Crystal record: Er3Co6Sn5 (Immm)

The starting structure is Materials Project mp-1212844.

Method
VASP relaxed the atoms and the lattice in PBE, with PBE PAW potentials (Co, Sn_d, Er_3), a 520 eV cutoff, Gaussian smearing of 0.1 eV and 7×7×7 k-points along the computed cell's own vectors. The spins are collinear and spin–orbit coupling is left out, so no moment has an orbital part. An atom's moment is the part within a sphere round it, so the atoms' moments needn't add up to the cell's. In a test, such moments on V to Ni lay typically 0.2 to 0.4 μB from measured ordered moments. In a test, a search of spin orders like the one below ended with antiparallel spins for three in four known antiferromagnets, and with parallel ones for seven in eight ferromagnets.

Computing times, on virtual CPUs of a shared server
Method | k-points | Work | Runs | Total CPU time
PBE (VASP) | 7×7×7 | 1 cell of 14 atoms, relaxed | 8 | 19 h
A total includes any relaxation, mostly from another method's geometry, and further runs for band edges, spin states, other properties or references, whose cells and meshes can differ.

The 4f electrons of Er are frozen in the core, as in Er³⁺, so no computed moment includes theirs. By Hund's rules the free ion has 9 μB, from spin and orbit together, and a crystal's field can lower that. The PBE formation energy is against the pure elements, each relaxed by the same method, and has no fitted corrections. In a test on known compounds, such values lay typically 0.05 eV per atom from measured enthalpies, and over 0.18 in one case of ten. It doesn't show whether the crystal is stable against other compounds.

Results
Property | Method and value
Net spin moment of the 14-atom cell, without the 4f electrons of Er | PBE gives 0.00 μB
Formation energy | PBE gives −0.336 eV/atom
Volume | PBE gives 18.18 Å³ per atom

In PBE the state given has antiparallel spins that cancel, and no gap or one of under 0.1 eV. Its spins started with sizes of 2.5 μB on Co. The crystal was first relaxed from a start with parallel spins, and two other patterns of signs were then tried at that geometry. The lower lay 14 meV per atom of Co below the first state, so it was relaxed in its turn and is the one given. The first had parallel spins, with a net moment of 3.67 μB for this cell. An order that wasn't tried may lie lower. The relaxation kept the symmetry of the atoms and their starting spins. Any distortions of under 0.02 Å were then averaged out.

Structure
The crystal is orthorhombic (Immm). Its 14-atom cell in POSCAR format:
Er3Co6Sn5
1.0
4.2964 0 0
-2.1482 4.8135 6.1532
2.1482 -4.8135 6.1532
Co Sn Er
6 5 3
Direct
0.1966 0.6966 0.3034
0.8034 0.3034 0.6966
0.273 0.3805 0.8344
0.727 0.6195 0.1656
0.727 0.8344 0.3805
0.273 0.1656 0.6195
0.3422 0.6646 0.9802
0.6578 0.3354 0.0198
0.6578 0.9802 0.6646
0.3422 0.0198 0.3354
0.5 0.5 0.5
0 0 0
0 0.3177 0.3177
0 0.6823 0.6823

Spin moments in μB, without the 4f electrons of Er, in the same order of atoms:
PBE: 1.29 −1.29 −0.54 0.54 0.54 −0.54 0.00 0.00 0.00 0.00 0.00 0.00 0.00 0.00